Relaxed structures: Ge2SnSiO8

Biaxial strain was applied to Ge2SnSiO8 in the (001) plane. Positive strain is tensile. Indices refer to the conventional cell of the ordered crystal (P1). The atoms and the rest of the lattice relaxed, so that the only stress is the imposed one.

Ge2SnSiO8 (P1), -0.75% biaxial strain in the (001) plane, relaxed in PBEsol:
12
Lattice="2.5231 -4.4735 -0.0002 5.1784 0.0001 -0.0019 0.142 -0.0078 8.7729" pbc="T T T"
O 4.252 -2.084 0.541
Ge 2.579 -1.554 0.46
O 2.137 -0.946 2.037
Sn 2.584 -1.451 3.86
O 4.467 -1.87 4.043
O 6.772 -2.974 4.555
O 4.587 -4.418 4.955
Si 5.213 -2.923 5.042
O 5.038 -2.377 6.574
O 2.381 -0.279 8.084
Ge 5.314 -3.048 8.163
O 6.987 -2.967 8.695

Ge2SnSiO8 (P1), -1.5% biaxial strain in the (001) plane, relaxed in PBEsol:
12
Lattice="2.504 -4.4397 -0.0001 5.1393 0.0001 -0.0041 0.1372 -0.01 8.7983" pbc="T T T"
O 4.237 -2.043 0.537
Ge 2.556 -1.541 0.465
O 2.11 -0.937 2.042
Sn 2.56 -1.443 3.864
O 4.446 -1.846 4.051
O 6.732 -2.975 4.57
O 4.532 -4.392 4.975
Si 5.174 -2.904 5.059
O 5.003 -2.351 6.589
O 2.328 -0.28 8.109
Ge 5.271 -3.024 8.179
O 6.942 -2.968 8.719

Ge2SnSiO8 (P1), -2.25% biaxial strain in the (001) plane, relaxed in PBEsol:
12
Lattice="2.485 -4.4059 0 5.1002 0.0001 -0.0059 0.1328 -0.0121 8.8249" pbc="T T T"
O 4.222 -2.001 0.533
Ge 2.533 -1.526 0.471
O 2.083 -0.926 2.049
Sn 2.536 -1.435 3.868
O 4.425 -1.826 4.059
O 6.691 -2.976 4.585
O 4.478 -4.367 4.997
Si 5.135 -2.886 5.078
O 4.968 -2.325 6.605
O 2.277 -0.28 8.136
Ge 5.228 -2.998 8.196
O 6.898 -2.966 8.743

Ge2SnSiO8 (P1), -2.25% biaxial strain in the (001) plane, other dimensions held, relaxed in PBEsol:
12
Lattice="2.485 -4.4059 -0.0001 5.1002 0.0001 0.0001 0.1431 -0.0061 8.7487" pbc="T T T"
Ge 2.54 -1.536 0.464
O 4.221 -2.031 0.561
O 2.076 -0.909 2.026
Sn 2.539 -1.422 3.84
O 4.429 -1.813 4.016
O 6.693 -2.968 4.551
O 4.476 -4.352 4.963
Si 5.135 -2.872 5.036
O 4.966 -2.304 6.56
O 2.312 -0.291 8.04
Ge 5.241 -3.004 8.135
O 6.914 -2.972 8.674
